Relaxed structures: K6Si2O7

Biaxial strain was applied to K6Si2O7 in the (100) plane. Positive strain is tensile. The atoms and the rest of the lattice relaxed, so that the only stress is the imposed one.

K6Si2O7 (P21/c), +1.5% biaxial strain in the (100) plane, relaxed in r2SCAN (VASP):
{"group": "P2_1/c", "cell": {"a": 6.424, "b": 9.002, "c": 11.024, "beta": 125.54}, "sites": [["K", "4e", 0.1559, 0.7161, 0.2769], ["K", "4e", 0.2015, 0.1472, 0.0876], ["K", "4e", 0.2918, 0.528, 0.0401], ["O", "2b", 0.5, 0, 0], ["O", "4e", 0.1715, 0.0824, 0.7147], ["O", "4e", 0.3251, 0.6592, 0.6269], ["O", "4e", 0.3646, 0.2168, 0.4361], ["Si", "4e", 0.4246, 0.1356, 0.875]]}

K6Si2O7 (P21/c), +1.5% biaxial strain in the (100) plane, relaxed in PBE (VASP):
{"group": "P2_1/c", "cell": {"a": 6.516, "b": 9.114, "c": 11.217, "beta": 125.49}, "sites": [["K", "4e", 0.0292, 0.6472, 0.4133], ["K", "4e", 0.2128, 0.029, 0.4618], ["K", "4e", 0.3959, 0.7156, 0.2749], ["O", "2b", 0.5, 0, 0], ["O", "4e", 0.0749, 0.1595, 0.8777], ["O", "4e", 0.2538, 0.0829, 0.7163], ["O", "4e", 0.493, 0.7172, 0.0634], ["Si", "4e", 0.3249, 0.1359, 0.8766]]}

K6Si2O7 (P21/c), +3% biaxial strain in the (100) plane, relaxed in r2SCAN (VASP):
{"group": "P2_1/c", "cell": {"a": 6.413, "b": 9.135, "c": 10.915, "beta": 124.37}, "sites": [["K", "4e", 0.1542, 0.7144, 0.2764], ["K", "4e", 0.2023, 0.1456, 0.0888], ["K", "4e", 0.2873, 0.5293, 0.0355], ["O", "2b", 0.5, 0, 0], ["O", "4e", 0.1784, 0.0826, 0.7166], ["O", "4e", 0.3217, 0.6588, 0.626], ["O", "4e", 0.3656, 0.2191, 0.4369], ["Si", "4e", 0.4274, 0.135, 0.8758]]}

K6Si2O7 (P21/c), +3% biaxial strain in the (100) plane, relaxed in PBE (VASP):
{"group": "P2_1/c", "cell": {"a": 6.509, "b": 9.249, "c": 11.12, "beta": 124.39}, "sites": [["K", "4e", 0.1529, 0.7143, 0.2745], ["K", "4e", 0.2031, 0.1459, 0.0873], ["K", "4e", 0.2863, 0.5298, 0.035], ["O", "2b", 0.5, 0, 0], ["O", "4e", 0.1854, 0.0829, 0.718], ["O", "4e", 0.3167, 0.6589, 0.6217], ["O", "4e", 0.3672, 0.2195, 0.4372], ["Si", "4e", 0.4308, 0.1352, 0.8772]]}

K6Si2O7 (P21/c), +4.5% biaxial strain in the (100) plane, relaxed in r2SCAN (VASP):
{"group": "P2_1/c", "cell": {"a": 6.409, "b": 9.268, "c": 10.813, "beta": 123.24}, "sites": [["K", "4e", 0.1529, 0.713, 0.276], ["K", "4e", 0.2033, 0.1443, 0.0897], ["K", "4e", 0.2832, 0.5303, 0.0311], ["O", "2b", 0.5, 0, 0], ["O", "4e", 0.1861, 0.0826, 0.7182], ["O", "4e", 0.3177, 0.6581, 0.6247], ["O", "4e", 0.367, 0.2213, 0.4375], ["Si", "4e", 0.4307, 0.1343, 0.8765]]}

K6Si2O7 (P21/c), +4.5% biaxial strain in the (100) plane, relaxed in PBE (VASP):
{"group": "P2_1/c", "cell": {"a": 6.509, "b": 9.384, "c": 11.023, "beta": 123.3}, "sites": [["K", "4e", 0.1525, 0.7133, 0.2744], ["K", "4e", 0.2034, 0.1448, 0.0875], ["K", "4e", 0.2842, 0.5301, 0.0322], ["O", "2b", 0.5, 0, 0], ["O", "4e", 0.1921, 0.0825, 0.7195], ["O", "4e", 0.3142, 0.6576, 0.6216], ["O", "4e", 0.3686, 0.2218, 0.4374], ["Si", "4e", 0.4335, 0.1342, 0.8776]]}

K6Si2O7 (P21/c), +4.5% biaxial strain in the (100) plane, other dimensions held, relaxed in r2SCAN (VASP):
{"group": "P2_1/c", "cell": {"a": 6.533, "b": 9.268, "c": 11.186, "beta": 124.74}, "sites": [["K", "4e", 0.1525, 0.7137, 0.2745], ["K", "4e", 0.2055, 0.1466, 0.0874], ["K", "4e", 0.285, 0.531, 0.0341], ["O", "2b", 0.5, 0, 0], ["O", "4e", 0.1903, 0.0826, 0.7203], ["O", "4e", 0.3166, 0.6597, 0.6179], ["O", "4e", 0.3678, 0.2219, 0.438], ["Si", "4e", 0.4322, 0.1345, 0.8791]]}

K6Si2O7 (P21/c), +4.5% biaxial strain in the (100) plane, other dimensions held, relaxed in PBE (VASP):
{"group": "P2_1/c", "cell": {"a": 6.629, "b": 9.384, "c": 11.376, "beta": 124.72}, "sites": [["K", "4e", 0.1509, 0.7122, 0.2733], ["K", "4e", 0.2051, 0.1469, 0.085], ["K", "4e", 0.286, 0.5322, 0.0349], ["O", "2b", 0.5, 0, 0], ["O", "4e", 0.1974, 0.0822, 0.7215], ["O", "4e", 0.3119, 0.6596, 0.614], ["O", "4e", 0.3686, 0.2224, 0.4375], ["Si", "4e", 0.4353, 0.1344, 0.8801]]}
